Orthorhombic WZrN2 from first principles

WZrN2 was derived from WMoN2 (Pmma; itself made from MoN by substitution) by replacing Mo by Zr.

VASP relaxed the cell in r2SCAN, with PBE PAW potentials (N, Zr_sv, W_sv), a 520 eV cutoff, Gaussian smearing of 0.1 eV. A copy was also relaxed with PBE (Quantum ESPRESSO) and the machine-learned potential PET-OMat-S.

Computing times, on virtual CPUs of a shared server
Method | k-points | One run
r2SCAN (VASP) | 7×14×8 | not given
r2SCAN (GPAW) | 7×14×8 | 6.7 min on 8 CPUs
PBE (Quantum ESPRESSO) | 7×14×8 | not given
LAK (VASP) | 7×14×8 | not given
PET-OMat-S | n/a | under 1 s on 1 CPU
One run is the wall time to compute the 8-atom cell from scratch, at fixed geometry with those k-points, plus any analysis of its bands, orbitals and charges, which differs between methods.

A machine-learned potential finds that this structure, once disturbed, distorts and gains at least 7 meV per atom. The density of states is a broadened average over interpolated bands, and can be 20% or more from the value at the Fermi level itself.

data_WZrN2
_symmetry_space_group_name_H-M 'Pmma'
_symmetry_Int_Tables_number 51
_cell_length_a 5.865
_cell_length_b 2.968
_cell_length_c 5.11
_cell_angle_alpha 90
_cell_angle_beta 90
_cell_angle_gamma 90
loop_
_atom_site_label
_atom_site_fract_x
_atom_site_fract_y
_atom_site_fract_z
N1 0.75 0.5 0.1534
N2 0.25 0 0.316
Zr1 0 0.5 0.5
W1 0 0 0

At 0 K, PET-OMat-S finds it unstable, with imaginary vibration in a supercell of 32 atoms (down to 60i cm⁻¹).

Property | Method and value
Formation energy (eV/atom) | r2SCAN gives −0.938, PBE gives −0.809, PET-OMat-S gives −0.816
Volume per atom (Å³) | r2SCAN gives 11.12, PBE gives 11.19, PET-OMat-S gives 11.25
Bulk modulus (GPa) | PET-OMat-S gives 284
Density of states at E_F (states/eV per atom) | r2SCAN gives 0.28, PBE gives 0.30

It has no band gap in r2SCAN, and the states at the Fermi level are mainly W d and Zr d.